Relaxed structures: Ni2Ge

Hydrostatic pressure was applied to Ni2Ge. The atoms and the lattice relaxed at each pressure.

Ni2Ge (P63/mmc), at 5 GPa, relaxed in PBE (GPAW):
{"group": "P6_3/mmc", "cell": {"a": 3.997, "c": 5.04}, "sites": [["Ge", "2c", "1/3", "2/3", 0.25], ["Ni", "2a", 0, 0, 0], ["Ni", "2d", "1/3", "2/3", 0.75]]}

Ni2Ge (P63/mmc), at 10 GPa, relaxed in PBE (GPAW):
{"group": "P6_3/mmc", "cell": {"a": 3.969, "c": 4.991}, "sites": [["Ge", "2c", "1/3", "2/3", 0.25], ["Ni", "2a", 0, 0, 0], ["Ni", "2d", "1/3", "2/3", 0.75]]}

Ni2Ge (P63/mmc), at 15 GPa, relaxed in PBE (GPAW):
{"group": "P6_3/mmc", "cell": {"a": 3.944, "c": 4.948}, "sites": [["Ge", "2c", "1/3", "2/3", 0.25], ["Ni", "2a", 0, 0, 0], ["Ni", "2d", "1/3", "2/3", 0.75]]}

Ni2Ge (P63/mmc), at 20 GPa, relaxed in PBE (GPAW):
{"group": "P6_3/mmc", "cell": {"a": 3.922, "c": 4.91}, "sites": [["Ge", "2c", "1/3", "2/3", 0.25], ["Ni", "2a", 0, 0, 0], ["Ni", "2d", "1/3", "2/3", 0.75]]}
